CoCuAgAl3 (I4/mmm)

CoCuAgAl3 was built from Co2AgAl3 (P4/mmm) by replacing 50% of the Co by Ni in an ordered pattern, then rearranging the Co and Ni atoms into a pattern of space group I4/mmm, then replacing Ni by Cu.

Method
Our DFT code relaxed the cell in r2SCAN, with our DFT code's soft PAW datasets, plane waves to 500 eV, Gaussian smearing of 0.1 eV. That geometry also served for the hybrid HSE06 (our DFT code). A copy was also relaxed with PBEsol (our DFT code).

Computing times, on virtual CPUs of a shared AMD EPYC server
Method | k-points | One run
r2SCAN (our DFT code) | 8×8×8 | 1.7 min on 1 CPU
r2SCAN (VASP) | 8×8×8 | not given
PBEsol (our DFT code) | 8×8×8 | 64 s on 1 CPU
r2SCAN (our DFT code, second run) | 8×8×8 | 64 s on 1 CPU
HSE06 (our DFT code) | 8×8×8 | 56 s on 16 CPUs
One run is the wall time to compute the 12-atom cell from scratch, at fixed geometry with those k-points, plus any analysis of its bands, orbitals and charges, which differs between methods.

The properties listed below are for a state with no moment on Co. HSE06 tends to make a metal's bands too wide and its moments too large, so a GGA is often nearer to measurement. The density of states is a broadened average over interpolated bands, and can be 20% or more from the value at the Fermi level itself.

Properties
Formation energy (eV/atom): r2SCAN gives −0.240, PBEsol gives −0.295
Volume per atom (Å³): r2SCAN gives 13.39, PBEsol gives 13.30
Bulk modulus (GPa): PBEsol gives 139
Density of states within 0.4 eV of E_F (states/eV per atom): r2SCAN gives 0.37, HSE06 gives 0.29, PBEsol gives 0.38
Shear modulus (GPa): PBEsol gives 53
Debye temperature from elasticity (K): PBEsol gives 402

It has no band gap in r2SCAN. It has none in HSE06 either.

Stability
At 0 K, PBEsol finds no imaginary vibration at the zone centre.

Structure
The crystal is tetragonal (I4/mmm). Its primitive cell in POSCAR format:
CoCuAgAl3
1.0
-2.9039 2.9039 0
-2.9039 -2.9039 0
2.9039 0 9.5274
Al Co Cu Ag
6 2 2 2
Direct
0.25 0.75 0.5
0.75 0.25 0.5
0.1005 0.6005 0.201
0.6005 0.1005 0.201
0.3995 0.8995 0.799
0.8995 0.3995 0.799
0.1728 0.1728 0.3456
0.3272 0.3272 0.6544
0.6754 0.6754 0.3508
0.8246 0.8246 0.6492
0.0036 0.0036 0.0073
0.4964 0.4964 0.9927